Computed properties of As2GaAlN4 (P3m1)

This crystal was derived from In2GaAlN4 (P3m1; itself made from GaN by substitution) by replacing In by As.

Method
Structure relaxed by PBE in a DFT program. Also run on that structure: the hybrid HSEsol. Relaxed separately: the machine-learned potential SevenNet-l3i5 and r2SCAN.

Computing times, on virtual CPUs of a shared Intel Xeon (Granite Rapids) server
Method | k-points | One run
PBE | 12×12×3 | 98 s on 1 CPU
r2SCAN | 12×12×3 | 62 s on 1 CPU
HSEsol | 7×7×2 | 4.5 min on 1 CPU
SevenNet-l3i5 | n/a | under 1 s on 1 CPU
One run is the wall time to compute the 8-atom cell from scratch, at fixed geometry with those k-points, plus any analysis of its bands, orbitals and charges, which differs between methods.

The cell's proportions changed by 38% as it relaxed. A machine-learned potential finds that this structure, once disturbed, distorts and gains at least 32 meV per atom. The HSEsol k-mesh misses a band edge, which was reached by a step of 0.21 eV along the PBE bands.

Properties
Band gap (eV): PBE gives 0.10, HSEsol gives 0.55, r2SCAN gives 0.24
Formation energy (eV/atom): PBE gives 0.074, SevenNet-l3i5 gives −0.123, r2SCAN gives −0.027
Volume per atom (Å³): PBE gives 15.10, SevenNet-l3i5 gives 13.24, r2SCAN gives 14.68
Highest TO phonon at Γ (cm⁻¹): PBE gives 810, SevenNet-l3i5 gives 759, r2SCAN gives 857

Stability
At 0 K, PBE finds a vibration that is very soft or unstable. In PBE it is unstable against its elements.

Structure
The crystal is trigonal (P3m1). Its primitive cell in extended XYZ format, in Å:
8
Lattice="1.5675 -2.715 0 -3.135 0 0 0 0 -14.193" pbc="T T T"
N 0 0 -8.418
N 0 -1.81 -10.812
N 0 0 -1.177
N 0 -1.81 -3.85
Al 0 0 -10.576
Ga 0 0 -3.582
As 0 -1.81 -7.474
As 0 -1.81 -0.238

Al has 4 N at 1.83 to 2.16 Å; Ga has 4 N at 1.83 to 2.41 Å; As has 3 N at 2.04 Å.